Sc2HfAs3 (I4/mmm)

Sc2HfAs3 was modelled from Sc2TiAs3 (I4/mmm) by replacing Ti by Hf.

We optimised the atoms and lattice with plane-wave r2SCAN in VASP, keeping the symmetry. For comparison we relaxed it with PBEsol (VASP) and the machine-learned potential PET-OMat-S.

Computing times, on virtual CPUs of a shared Intel Xeon server
Method | k-points | One run
r2SCAN (VASP) | 10×10×10 | not given
r2SCAN (GPAW) | 10×10×10 | 29 min on 8 CPUs
PBEsol (VASP) | 10×10×10 | not given
LAK (VASP) | 10×10×10 | not given
SCAN+rVV10 (VASP) | 10×10×10 | not given
HSE06 (VASP) | 8×8×8 | not given
HSE03 (VASP) | 8×8×8 | not given
PET-OMat-S | n/a | under 1 s on 1 CPU
One run is the wall time to compute the 6-atom cell from scratch, at fixed geometry with those k-points, plus any analysis of its bands, orbitals and charges, which differs between methods. HSE06 (VASP) takes its exact exchange from every second k-point along each axis. HSE03 (VASP) takes its exact exchange from every second k-point along each axis.

The density of states is a broadened average over interpolated bands, and can be 20% or more from the value at the Fermi level itself.

The crystal is tetragonal (I4/mmm). Its primitive cell in extended XYZ format, in Å:
6
Lattice="0 -3.8485 0 -3.8485 0 0 1.9243 -1.9243 -8.1583" pbc="T T T"
Sc -1.924 -1.924 -2.739
Sc 0 -3.849 -5.419
Hf 0 0 0
As -1.924 -1.924 0
As -1.924 -1.924 -5.463
As 0 -3.849 -2.695

At 0 K, PET-OMat-S finds no imaginary vibration in a supercell of 24 atoms.

Property | Method and value
Formation energy (eV/atom) | r2SCAN gives −1.467, PBEsol gives −1.299, PET-OMat-S gives −1.246
Volume per atom (Å³) | r2SCAN gives 20.14, PBEsol gives 19.55, PET-OMat-S gives 20.32
Bulk modulus (GPa) | PET-OMat-S gives 97
Density of states at E_F (states/eV per atom) | r2SCAN gives 0.26, PBEsol gives 0.28

It has no band gap in r2SCAN, and the states at the Fermi level are mainly Sc d and Hf d. It has none in HSE06 or HSE03 either.